Crystal record: La6Cu3Ni (Amm2)

This crystal was built from La3Cu2 (I4/mmm) by replacing 25% of the Cu by Ni in an ordered pattern.

Method
r2SCAN: meta-GGA DFT, gave the structure
PBEsol: plane-wave DFT, relaxed for itself
MACE-MPA-0: machine-learned potential, relaxed for itself

Computing times, on virtual CPUs of a shared AMD EPYC server
Method | k-points | One run
r2SCAN | 6×6×6 | 3.6 min on 1 CPU
PBEsol | 6×6×6 | 2.3 min on 1 CPU
r2SCAN (second run) | 6×6×6 | 2.3 min on 1 CPU
MACE-MPA-0 | n/a | under 1 s on 1 CPU
One run is the wall time to compute the 10-atom cell from scratch, at fixed geometry with those k-points, plus any analysis of its bands, orbitals and charges, which differs between methods.

The properties listed below are for a state with no moment on Ni. The density of states is a broadened average over interpolated bands, and can be 20% or more from the value at the Fermi level itself.

Properties
Property | r2SCAN | PBEsol | MACE-MPA-0
Formation energy (eV/atom) | −0.102 | −0.080 | −0.129
Volume per atom (Å³) | 26.76 | 24.83 | 26.47
Density of states within 0.4 eV of E_F (states/eV per atom) | 1.04 | 1.11 | n/a

It has no band gap in r2SCAN, and the states at the Fermi level are mainly La d.

Stability
At 0 K, r2SCAN finds it unstable, with imaginary vibration at the zone centre (down to 33i cm⁻¹).

Structure
The crystal is orthorhombic (Amm2). Its primitive cell in POSCAR format:
La6Cu3Ni
1.0
3.6383 3.6383 0
3.6364 -3.6364 0
1.8191 1.8191 -10.1117
Ni Cu La
1 3 6
Direct
0.4071 0 0.1858
0.9125 0.5 0.175
0.0882 0.5 0.8237
0.592 0 0.8161
0.9968 0 0.0064
0.4974 0.5 0.0053
0.1762 0 0.6476
0.6739 0.5 0.6522
0.3287 0.5 0.3427
0.8274 0 0.3453